Computed properties of Ag6Cu3Al2Sn4 (C2/m)

Ag6Cu3Al2Sn4 was derived from Ag2CuIn2 (Fmmm; itself made from Ag by substitution) by replacing In by Sn, then replacing 33.3% of the Sn by Al in an ordered pattern.

How was it computed?
The DFT code relaxed the cell in rVV10, with the DFT code's soft PAW datasets, plane waves to 420 eV, Gaussian smearing of 0.1 eV. A copy was also relaxed with r2SCAN+D3(BJ).

Computing times, on virtual CPUs of a shared AMD EPYC server
Method | k-points | One run
rVV10 | 10×10×10 | 2.8 min on 6 CPUs
r2SCAN+D3(BJ) | 10×10×10 | 1.8 min on 6 CPUs
One run is the wall time to compute the 15-atom cell from scratch, at fixed geometry with those k-points, plus any analysis of its bands, orbitals and charges, which differs between methods.

A machine-learned potential finds that this structure, once disturbed, distorts and gains at least 20 meV per atom. The density of states is a broadened average over interpolated bands, and can be 20% or more from the value at the Fermi level itself. The geometry comes from the rVV10 functional, which tends to make lattice constants too large, by up to about 3%.

Where are the atoms?
Monoclinic, C2/m (No. 12), with a = 12.957 Å, b = 4.276 Å, c = 12.602 Å, β = 120.2°
Cu 4i (0.3354, 0, 0.0011), 2a (0, 0, 0)
Ag 4i (0.2404, 0, 0.1570), 4i (0.0954, 0, 0.8541), 4i (0.5812, 0, 0.1571)
Al 4i (0.4851, 0, 0.3075)
Sn 4i (0.1330, 0, 0.6288), 4i (0.1662, 0, 0.3703)

What does the calculation predict?
Property | rVV10 | r2SCAN+D3(BJ)
Formation energy (eV/atom) | 0.107 | 0.171
Volume per atom (Å³) | 20.11 | 18.62
Density of states within 0.4 eV of E_F (states/eV per atom) | 0.38 | 0.34

It has no band gap in rVV10.

What is known of its stability?
In rVV10 it is unstable against its elements.